Relaxed structures: BTaSi2

In BTaSi2 at 8 GPa, every B atom was replaced by Al, P or Ga. Each began in the structure of BTaSi2, and the atoms and the lattice relaxed at 8 GPa within its symmetry.

AlTaSi2 (R3m), at 8 GPa, relaxed in PBE (VASP):
{"group": "R3m", "cell": {"a": 3.612, "c": 17.228}, "sites": [["Al", "3a", 0, 0, 0.9462], ["Si", "3a", 0, 0, 0.0946], ["Si", "3a", 0, 0, 0.6873], ["Ta", "3a", 0, 0, 0.5219]]}

PTaSi2 (R3m), at 8 GPa, relaxed in PBE (VASP):
{"group": "R3m", "cell": {"a": 3.081, "c": 21.683}, "sites": [["P", "3a", 0, 0, 0.9415], ["Si", "3a", 0, 0, 0.1016], ["Si", "3a", 0, 0, 0.6802], ["Ta", "3a", 0, 0, 0.5268]]}

GaTaSi2 (R3m), at 8 GPa, relaxed in PBE (VASP):
{"group": "R3m", "cell": {"a": 3.573, "c": 17.617}, "sites": [["Ga", "3a", 0, 0, 0.0551], ["Si", "3a", 0, 0, 0.312], ["Si", "3a", 0, 0, 0.9047], ["Ta", "3a", 0, 0, 0.4782]]}
